Crystal record: ScHf2TaO8 (I-4)

This crystal was derived from ScTi2TaO8 (I-4; itself made from ZrSiO4 by substitution) by replacing Ti by Zr, then replacing Zr by Hf.

Method
We optimised the atoms and lattice with plane-wave PBE in VASP, keeping the symmetry. We then ran the hybrid HSE06 (VASP) and r2SCAN (VASP) on the result. For comparison we relaxed it with the machine-learned potential MACE-MPA-0.

Computing times, on virtual CPUs of a shared server
Method | k-points | One run
PBE (VASP) | 6×6×6 | 4.8 min on 1 CPU
r2SCAN (VASP) | 6×6×6 | 5.5 min on 4 CPUs
HSE06 (VASP) | 3×3×3 | 6.3 min on 8 CPUs
MACE-MPA-0 | n/a | under 1 s on 1 CPU
One run is the wall time to compute the 12-atom cell from scratch, at fixed geometry with those k-points, plus any analysis of its bands, orbitals and charges, which differs between methods.

The HSE06 k-mesh misses a band edge, which was reached by a step of 0.25 eV along the PBE bands.

Structure
Tetragonal, I-4 (No. 82), with a = 5.064 Å, c = 10.452 Å
O 8g (0.270, 0.227, 0.1560), 8g (0.221, 0.285, 0.4013)
Sc 2b (0, 0, 1/2)
Hf 2a (0, 0, 0), 2c (0, 1/2, 1/4)
Ta 2d (1/2, 0, 1/4)

Hf has 8 O at 2.06 to 2.42 Å; Sc has 8 O at 2.10 to 2.44 Å; Ta has 8 O at 1.91 to 2.56 Å.

Properties
Property | Method and value
Band gap (eV) | PBE gives 3.69, HSE06 gives 5.22, r2SCAN gives 4.11
Formation energy (eV/atom) | PBE gives −3.312, MACE-MPA-0 gives −3.483
Volume per atom (Å³) | PBE gives 11.17, MACE-MPA-0 gives 11.18
Harmonic-mean electron mass (m_e) | PBE gives 1.786
Harmonic-mean hole mass (m_e) | PBE gives 1.74

In PBE the gap is indirect; the valence edge is mainly O p; the conduction edge is mainly Ta d.

Stability
At 0 K, MACE-MPA-0 finds it unstable against strain.